CdB2I8 (P-3m1)

This crystal was modelled from MgB2Br8 (P-3m1; itself made from MgAl2H8 by substitution) by replacing Br by I, then replacing Mg by Cd.

We optimised the atoms and lattice with plane-wave PBE+D3(BJ) in VASP, keeping the symmetry. We then ran the hybrid HSE06@PBE (GPAW) on the result. For comparison we relaxed it with the machine-learned potential SevenNet-l3i5+D3(BJ).

Computing times, on virtual CPUs of a shared server
Method | k-points | One run
PBE+D3(BJ) (VASP) | 4×4×3 | not given
HSE06@PBE (GPAW) | 2×2×2 | 46 s on 4 CPUs
SevenNet-l3i5+D3(BJ) | n/a | under 1 s on 1 CPU
One run is the wall time to compute the 11-atom cell from scratch, at fixed geometry with those k-points, plus any analysis of its bands, orbitals and charges, which differs between methods.

A machine-learned potential finds that this structure, once disturbed, distorts and gains at least 143 meV per atom. Spin-orbit coupling is left out of the properties listed below, though the crystal holds I. The formation energy's elemental references include the I2 molecule.

Property | Method and value
Band gap (eV) | PBE+D3(BJ) gives 0.62, HSE06@PBE gives 1.32
Formation energy (eV/atom) | PBE+D3(BJ) gives −0.283, SevenNet-l3i5+D3(BJ) gives −0.344
Volume per atom (Å³) | PBE+D3(BJ) gives 40.43, SevenNet-l3i5+D3(BJ) gives 38.96
Harmonic-mean electron mass (m_e) | PBE+D3(BJ) gives 0.708

In PBE+D3(BJ) the gap is nearly direct; the valence edge is mainly I p; the conduction edge is mainly I p and Cd s. TASK in the program GPAW has no result, as it didn't converge within the allowed steps.

At 0 K, SevenNet-l3i5+D3(BJ) finds a vibration that is very soft or unstable.

The crystal is trigonal (P-3m1). Its primitive cell in POSCAR format:
CdB2I8
1.0
7.604 0 0
-3.802 6.5852 0
0 0 8.8805
B Cd I
2 1 8
Direct
0.3333 0.6667 0.6945
0.6667 0.3333 0.3055
0 0 0
0.8332 0.1668 0.2388
0.8332 0.6665 0.2388
0.3335 0.1668 0.2388
0.3333 0.6667 0.4473
0.6667 0.3333 0.5527
0.1668 0.8332 0.7612
0.1668 0.3335 0.7612
0.6665 0.8332 0.7612